Crystal record: In2Ga4As5N (Cm)

This crystal was modelled from InGa2N3 (Cmc21; itself made from GaN by substitution) by replacing 83.3% of the N by As in an ordered pattern.

Method
Structure relaxed by PBE in the program VASP. Relaxed separately: the machine-learned potential PET-OMat-S.

Computing times, on virtual CPUs of a shared server
Method | k-points | One run
PBE (VASP) | 10×6×10 | 4.6 min on 16 CPUs
PET-OMat-S | n/a | under 1 s on 1 CPU
One run is the wall time to compute the 12-atom cell from scratch, at fixed geometry with those k-points, plus any analysis of its bands, orbitals and charges, which differs between methods.

A machine-learned potential finds that this structure, once disturbed, distorts and gains at least 13 meV per atom. The density of states is a broadened average over interpolated bands, and can be 20% or more from the value at the Fermi level itself.

Structure
The crystal is monoclinic (Cm). Its primitive cell in fractional coordinates:
a, b, c = 4.016, 6.538, 10.782 Å; α, β, γ = 90.33°, 79.27°, 90°
As 0.4522 0.1348 0.0956
As 0.9025 0.6342 0.1949
As 0.0975 0.1165 0.805
As 0.7874 0.1159 0.4251
As 0.2053 0.6154 0.5894
N 0.5528 0.6242 0.8944
Ga 0.4641 0.52 0.0718
Ga 0.898 0.011 0.204
Ga 0.0902 0.5159 0.8197
Ga 0.5527 0.9348 0.8946
In 0.7802 0.5129 0.4397
In 0.2171 0.0142 0.5659

Stability
At 0 K, PET-OMat-S finds it unstable, with imaginary vibration at the zone centre (down to 49i cm⁻¹).

Properties
Property | Method and value
Formation energy (eV/atom) | PBE gives −0.154, PET-OMat-S gives −0.161
Volume per atom (Å³) | PBE gives 23.18, PET-OMat-S gives 23.17
Density of states within 0.4 eV of E_F (states/eV per atom) | PBE gives 0.10

It has no band gap in PBE.